Relaxed structures: CdHg4S2Se3

In CdHg4S2Se3, every Cd atom was replaced by Mg, Zn or Pb. Each began in the structure of CdHg4S2Se3, and the atoms and the lattice relaxed within its symmetry.

CdHg4S2Se3 (Imm2), relaxed in PBEsol (VASP):
{"group": "Imm2", "cell": {"a": 4.274, "b": 4.275, "c": 30.022}, "sites": [["Cd", "2b", 0, 0.5, 0.5022], ["Hg", "2b", 0, 0.5, 0.1056], ["Hg", "2b", 0, 0.5, 0.294], ["Hg", "2b", 0, 0.5, 0.6998], ["Hg", "2b", 0, 0.5, 0.8985], ["S", "2a", 0, 0, 0.2468], ["S", "2a", 0, 0, 0.6527], ["Se", "2a", 0, 0, 0.0533], ["Se", "2a", 0, 0, 0.4509], ["Se", "2a", 0, 0, 0.8463]]}

MgHg4S2Se3 (Imm2), relaxed in PBEsol (VASP):
{"group": "Imm2", "cell": {"a": 4.26, "b": 4.262, "c": 29.739}, "sites": [["Hg", "2a", 0, 0, 0.1035], ["Hg", "2a", 0, 0, 0.2946], ["Hg", "2a", 0, 0, 0.699], ["Hg", "2a", 0, 0, 0.9006], ["Mg", "2a", 0, 0, 0.5022], ["S", "2b", 0, 0.5, 0.2468], ["S", "2b", 0, 0.5, 0.6513], ["Se", "2b", 0, 0.5, 0.0504], ["Se", "2b", 0, 0.5, 0.4539], ["Se", "2b", 0, 0.5, 0.8477]]}

ZnHg4S2Se3 (Imm2), relaxed in r2SCAN (VASP):
{"group": "Imm2", "cell": {"a": 4.215, "b": 4.217, "c": 30.137}, "sites": [["Hg", "2a", 0, 0, 0.0998], ["Hg", "2a", 0, 0, 0.296], ["Hg", "2a", 0, 0, 0.6979], ["Hg", "2a", 0, 0, 0.9041], ["S", "2b", 0, 0.5, 0.247], ["S", "2b", 0, 0.5, 0.6489], ["Se", "2b", 0, 0.5, 0.0455], ["Se", "2b", 0, 0.5, 0.4586], ["Se", "2b", 0, 0.5, 0.8501], ["Zn", "2a", 0, 0, 0.5021]]}

ZnHg4S2Se3 (Imm2), relaxed in PBEsol (VASP):
{"group": "Imm2", "cell": {"a": 4.19, "b": 4.192, "c": 29.833}, "sites": [["Hg", "2a", 0, 0, 0.1002], ["Hg", "2a", 0, 0, 0.2958], ["Hg", "2a", 0, 0, 0.6979], ["Hg", "2a", 0, 0, 0.9039], ["S", "2b", 0, 0.5, 0.2469], ["S", "2b", 0, 0.5, 0.6491], ["Se", "2b", 0, 0.5, 0.0459], ["Se", "2b", 0, 0.5, 0.4583], ["Se", "2b", 0, 0.5, 0.8499], ["Zn", "2a", 0, 0, 0.5022]]}

PbHg4S2Se3 (Imm2), unstable to distortion according to a learned potential, relaxed in PBEsol (VASP):
{"group": "Imm2", "cell": {"a": 4.333, "b": 4.336, "c": 31.145}, "sites": [["Hg", "2a", 0, 0, 0.1141], ["Hg", "2a", 0, 0, 0.2913], ["Hg", "2a", 0, 0, 0.7026], ["Hg", "2a", 0, 0, 0.89], ["Pb", "2a", 0, 0, 0.5021], ["S", "2b", 0, 0.5, 0.2469], ["S", "2b", 0, 0.5, 0.6584], ["Se", "2b", 0, 0.5, 0.0647], ["Se", "2b", 0, 0.5, 0.4394], ["Se", "2b", 0, 0.5, 0.8406]]}

ZnHg4S2Se3 (Imm2), held on the lattice of CdHg4S2Se3, relaxed in r2SCAN (VASP):
{"group": "Imm2", "cell": {"a": 4.309, "b": 4.31, "c": 30.253}, "sites": [["Hg", "2b", 0, 0.5, 0.0999], ["Hg", "2b", 0, 0.5, 0.296], ["Hg", "2b", 0, 0.5, 0.6979], ["Hg", "2b", 0, 0.5, 0.904], ["S", "2a", 0, 0, 0.2469], ["S", "2a", 0, 0, 0.649], ["Se", "2a", 0, 0, 0.0457], ["Se", "2a", 0, 0, 0.4584], ["Se", "2a", 0, 0, 0.85], ["Zn", "2b", 0, 0.5, 0.5021]]}

ZnHg4S2Se3 (Imm2), held on the lattice of CdHg4S2Se3, relaxed in PBEsol (VASP):
{"group": "Imm2", "cell": {"a": 4.274, "b": 4.275, "c": 30.022}, "sites": [["Hg", "2b", 0, 0.5, 0.1002], ["Hg", "2b", 0, 0.5, 0.2958], ["Hg", "2b", 0, 0.5, 0.698], ["Hg", "2b", 0, 0.5, 0.9038], ["S", "2a", 0, 0, 0.2469], ["S", "2a", 0, 0, 0.6491], ["Se", "2a", 0, 0, 0.046], ["Se", "2a", 0, 0, 0.4581], ["Se", "2a", 0, 0, 0.8498], ["Zn", "2b", 0, 0.5, 0.5022]]}
